Crystal record: La2Pd2Au3 (C2/m)

The starting structure is a calculated one from the Alexandria database (agm005554884).

We optimised the atoms and lattice with plane-wave r2SCAN in our DFT code, keeping the symmetry. For comparison we relaxed it with PBEsol (our DFT code), the machine-learned potential PET-OMAD-S and SOGGA (VASP).

Computing times, on virtual CPUs of a shared AMD EPYC server
Method | k-points | One run
r2SCAN (our DFT code) | 9×9×6 | 1.8 min on 1 CPU
r2SCAN (VASP) | 9×9×6 | not given
PBEsol (our DFT code) | 9×9×6 | 86 s on 1 CPU
SOGGA (VASP) | 9×9×6 | not given
r2SCAN+SOC (our DFT code) | 9×9×6 | 2.5 min on 4 CPUs
HSE06 (our DFT code) | 9×9×6 | 52 s on 12 CPUs
HSEsol (our DFT code) | 9×9×6 | 63 s on 12 CPUs
PET-OMAD-S | n/a | under 1 s on 1 CPU
One run is the wall time to compute the 7-atom cell from scratch, at fixed geometry with those k-points, plus any analysis of its bands, orbitals and charges, which differs between methods.

SOGGA is a GGA for solids, which keeps the gradient expansion to second order. The density of states is a broadened average over interpolated bands, and can be 20% or more from the value at the Fermi level itself.

Property | Method and value
Formation energy (eV/atom) | r2SCAN gives −0.837, PBEsol gives −0.762, PET-OMAD-S gives −0.760, SOGGA gives −0.732
Volume per atom (Å³) | r2SCAN gives 21.68, PBEsol gives 20.89, PET-OMAD-S gives 21.12, SOGGA gives 20.57
Bulk modulus (GPa) | PBEsol gives 111, PET-OMAD-S gives 99
Density of states at E_F (states/eV per atom) | r2SCAN gives 0.41, PBEsol gives 0.44, SOGGA gives 0.44
Shear modulus (GPa) | PBEsol gives 29, PET-OMAD-S gives 28
Debye temperature from elasticity (K) | PBEsol gives 188, PET-OMAD-S gives 184
Highest phonon at Γ (cm⁻¹) | PBEsol gives 162, PET-OMAD-S gives 172

It has no band gap in r2SCAN. It has none in HSE06 or HSEsol either.

At 0 K, PBEsol finds no imaginary vibration at the zone centre.

data_La2Pd2Au3
_symmetry_space_group_name_H-M 'C2/m'
_symmetry_Int_Tables_number 12
_cell_length_a 10.073
_cell_length_b 4.398
_cell_length_c 7.282
_cell_angle_alpha 90
_cell_angle_beta 109.77
_cell_angle_gamma 90
loop_
_atom_site_label
_atom_site_fract_x
_atom_site_fract_y
_atom_site_fract_z
Pd1 0.6542 0 0.1999
La1 0.3691 0 0.2387
Au1 0 0 0
Au2 0.122 0 0.4346